Relaxed structures: Sr2TiMnO6

Shear strain was applied to Sr2TiMnO6 between [110] and [001]. The strain is the decrease of the right angle between them, in hundredths of a radian. Only the atoms relaxed in the strained cells.

Sr2TiMnO6 (P4/mmm), +1.5% shear strain between [110] and [001], spin-polarized, not the ground state, relaxed in LDA (VASP):
{"group": "C2/m", "cell": {"a": 5.396, "b": 5.396, "c": 7.567, "beta": 90.86}, "sites": [["Mn", "2b", 0, 0.5, 0], ["O", "4e", 0.25, 0.25, 0], ["O", "4f", 0.25, 0.25, 0.5], ["O", "4i", 0.0001, 0.5, 0.2437], ["Sr", "4i", 0.0001, 0, 0.7565], ["Ti", "2d", 0, 0.5, 0.5]]}

Sr2TiMnO6 (P4/mmm), +3% shear strain between [110] and [001], spin-polarized, not the ground state, relaxed in LDA (VASP):
{"group": "C2/m", "cell": {"a": 5.396, "b": 5.396, "c": 7.568, "beta": 91.72}, "sites": [["Mn", "2b", 0, 0.5, 0], ["O", "4e", 0.25, 0.25, 0], ["O", "4f", 0.25, 0.25, 0.5], ["O", "4i", 0.0002, 0.5, 0.2437], ["Sr", "4i", 0.0002, 0, 0.7565], ["Ti", "2d", 0, 0.5, 0.5]]}

Sr2TiMnO6 (P4/mmm), +4.5% shear strain between [110] and [001], spin-polarized, not the ground state, relaxed in LDA (VASP):
{"group": "C2/m", "cell": {"a": 5.397, "b": 5.396, "c": 7.569, "beta": 92.58}, "sites": [["Mn", "2b", 0, 0.5, 0], ["O", "4e", 0.25, 0.25, 0], ["O", "4f", 0.25, 0.25, 0.5], ["O", "4i", 0.0004, 0.5, 0.2437], ["Sr", "4i", 0.0003, 0, 0.7565], ["Ti", "2d", 0, 0.5, 0.5]]}
